Relaxed structures: ZrTiO4

In ZrTiO4, every O atom was replaced by S or Se. Each began in the structure of ZrTiO4, and the atoms and the lattice relaxed within its symmetry.

ZrTiS4 (P-4m2), unstable to distortion according to a learned potential, relaxed in r2SCAN (VASP):
{"group": "P-4m2", "cell": {"a": 4.312, "c": 6.318}, "sites": [["S", "2g", 0, 0.5, 0.297], ["S", "2g", 0, 0.5, 0.8168], ["Ti", "1a", 0, 0, 0], ["Zr", "1c", 0.5, 0.5, 0.5]]}

ZrTiSe4 (P-4m2), unstable to distortion according to a learned potential, relaxed in r2SCAN (VASP):
{"group": "P-4m2", "cell": {"a": 4.547, "c": 6.626}, "sites": [["Se", "2g", 0, 0.5, 0.2949], ["Se", "2g", 0, 0.5, 0.8117], ["Ti", "1a", 0, 0, 0], ["Zr", "1c", 0.5, 0.5, 0.5]]}
